Crystal record: Nb3Cr (C2/m)

Nb3Cr was built from V3Cr (Immm) by replacing V by Nb.

How was it computed?
We optimised the atoms and lattice with plane-wave r2SCAN in our DFT code, keeping the symmetry. For comparison we relaxed it with the hybrid HSE06 (our DFT code) and PBEsol (our DFT code).

Computing times, on virtual CPUs of a shared AMD EPYC server
Method | k-points | One run
r2SCAN (our DFT code) | 9×9×14 | 76 s on 1 CPU
r2SCAN (VASP) | 9×9×14 | not given
PBEsol (our DFT code) | 9×9×14 | 40 s on 1 CPU
r2SCAN (our DFT code, second run) | 9×9×14 | 53 s on 1 CPU
r2SCAN-L (VASP) | 9×9×14 | not given
HSE06 (our DFT code) | 9×9×13 | 40 s on 8 CPUs
RPA@r2SCAN (VASP) | n/a | not given
One run is the wall time to compute the 4-atom cell from scratch, at fixed geometry with those k-points, plus any analysis of its bands, orbitals and charges, which differs between methods. The RPA's time for a cell covers about twenty starts of its program, on the primitive cell and several k-meshes, which count as one run.

The properties listed below are for a state with no moment on Cr. HSE06 tends to make a metal's bands too wide and its moments too large, so a GGA is often nearer to measurement. The density of states is a broadened average over interpolated bands, and can be 20% or more from the value at the Fermi level itself.

Where are the atoms?
data_Nb3Cr
_symmetry_space_group_name_H-M 'C2/m'
_symmetry_Int_Tables_number 12
_cell_length_a 5.428
_cell_length_b 9.07
_cell_length_c 3.184
_cell_angle_alpha 90
_cell_angle_beta 123.08
_cell_angle_gamma 90
loop_
_atom_site_label
_atom_site_fract_x
_atom_site_fract_y
_atom_site_fract_z
Nb1 0 0 0
Nb2 0 0.2644 0.5
Cr1 0 0.5 0

What does the calculation predict?
Property | Method and value
Formation energy (eV/atom) | r2SCAN gives 0.138, HSE06 gives 0.295, PBEsol gives 0.075
Volume per atom (Å³) | r2SCAN gives 16.42, HSE06 gives 16.33, PBEsol gives 15.96
Bulk modulus (GPa) | PBEsol gives 196
Density of states at E_F (states/eV per atom) | r2SCAN gives 0.94, HSE06 gives 0.66, PBEsol gives 1.05
Shear modulus (GPa) | PBEsol gives 32
Debye temperature from elasticity (K) | PBEsol gives 260

It has no band gap in r2SCAN, and the states at the Fermi level are mainly Nb d and Cr d. It has none in HSE06 either.

What is known of its stability?
At 0 K, PBEsol finds no imaginary vibration at the zone centre. The machine-learned potential SevenNet-l3i5 relaxes the crystal into a higher symmetry, or very nearly so. In r2SCAN another structure, of space group P4/mmm, lies 12 meV/atom lower. The RPA's numerical error is about 5 meV per atom in a crystal with a clear gap and 15 in one without, or at times three times that, so it doesn't resolve smaller differences. Its formation energies count from magnetic elements whose own energies can be 0.1 to 0.2 eV per atom off. In RPA@r2SCAN (VASP), at the r2SCAN geometry, this crystal's formation energy from the elements is 0.067 eV/atom, and another structure, of space group P4/mmm, lies 18 meV/atom lower.